Crystal record: InZrF5 (Imm2)

This crystal was built from InTiF5 (Imm2) by replacing Ti by Zr.

Method
Structure relaxed by r2SCAN in our DFT code. Also run on that structure: the hybrid HSE06 (VASP). Relaxed separately: PBEsol (our DFT code).

Computing times, on virtual CPUs of a shared AMD EPYC server
Method | k-points | One run
r2SCAN (our DFT code) | 8×8×8 | 92 s on 1 CPU
PBEsol (our DFT code) | 8×8×8 | 59 s on 1 CPU
r2SCAN+SOC (our DFT code) | 8×8×8 | 2.6 min on 2 CPUs
HSE06 (VASP) | 4×4×4 | not given
One run is the wall time to compute the 7-atom cell from scratch, at fixed geometry with those k-points, plus any analysis of its bands, orbitals and charges, which differs between methods.

Structure
The crystal is orthorhombic (Imm2). Its primitive cell in JSON:
{"lattice_angstrom": [[-3.8953, 4.5871, 2.1006], [3.8953, -4.5871, 2.1006], [3.8953, 4.5871, -2.1006]], "species": ["F", "F", "F", "F", "F", "Zr", "In"], "fractional": [[0.0009, 0.5009, 0.5], [0.5548, 0.8001, 0.2453], [0.5548, 0.3094, 0.7547], [0.2252, 0.9382, 0.287], [0.6512, 0.9382, 0.713], [0.504, 0.004, 0.5], [0.9787, 0.9787, 0.0]]}

Stability
At 0 K, r2SCAN finds no imaginary vibration at the zone centre. The machine-learned potential SevenNet-0 relaxes the crystal into a higher symmetry, or very nearly so.

Properties
Band gap (eV): r2SCAN gives 3.68, HSE06 gives 4.45, PBEsol gives 3.42
Formation energy (eV/atom): r2SCAN gives −3.335, PBEsol gives −3.098
Volume per atom (Å³): r2SCAN gives 21.45, PBEsol gives 21.29
Mean static permittivity: r2SCAN gives 11.8, PBEsol gives 12.7
Bulk modulus (GPa): PBEsol gives 24
Mean electronic permittivity: r2SCAN gives 2.44, PBEsol gives 2.53

In r2SCAN the gap is indirect; the valence edge is mainly In s; the conduction edge is mainly Zr d. Local-orbital rev-vdW-DF2 in the program CP2K has no result, as its relaxation didn't settle in 14 steps.